CaIn2AsP (P63mc)

The starting structure is that of CaGa2P2 (P6_3/mmc), with Ga replaced by In and half of the P replaced by As in one ordered arrangement.

Method
We optimised the atoms and lattice with plane-wave PBE in GPAW, keeping the symmetry. We then ran the hybrid HSE06 (VASP) and LAK (VASP) on the result. For comparison we relaxed it with the machine-learned potential SevenNet-0.

Computing times, on virtual CPUs of a shared server
Method | k-points | One run
PBE (GPAW) | 9×9×2 | 3 min on 2 CPUs
LAK (VASP) | 9×9×2 | not given
HSE06 (VASP) | 5×5×1 | not given
SevenNet-0 | n/a | under 1 s on 1 CPU
One run is the wall time to compute the 10-atom cell from scratch, at fixed geometry with those k-points, plus any analysis of its bands, orbitals and charges, which differs between methods.

The formation energy's elemental references include orthorhombic P.

Structure
The crystal is hexagonal (P63mc). Its primitive cell in extended XYZ format, in Å:
10
Lattice="4.1403 0 0 -2.0701 3.5856 0 0 0 17.7434" pbc="T T T"
P 2.07 1.195 7.05
P 0 2.39 15.922
Ca 0 0 17.686
Ca 0 0 8.815
As 0 2.39 10.681
As 2.07 1.195 1.81
In 2.07 1.195 14.749
In 0 2.39 3.063
In 0 2.39 5.878
In 2.07 1.195 11.935

Ca has 3 As at 3.03 and 3 P at 2.97 Å.

Properties
Property | Method and value
Band gap (eV) | PBE gives 0.13, HSE06 gives 0.76, LAK gives 0.81
Formation energy (eV/atom) | PBE gives −0.608, SevenNet-0 gives −0.602
Volume per atom (Å³) | PBE gives 26.34, SevenNet-0 gives 26.54
Bulk modulus (GPa) | SevenNet-0 gives 51
Harmonic-mean electron mass (m_e) | LAK gives 0.248
Harmonic-mean hole mass (m_e) | LAK gives 0.18

The PBE gap is so narrow that the bands may be crossed or inverted.

Stability
At 0 K, SevenNet-0 finds no imaginary vibration in a supercell of 40 atoms.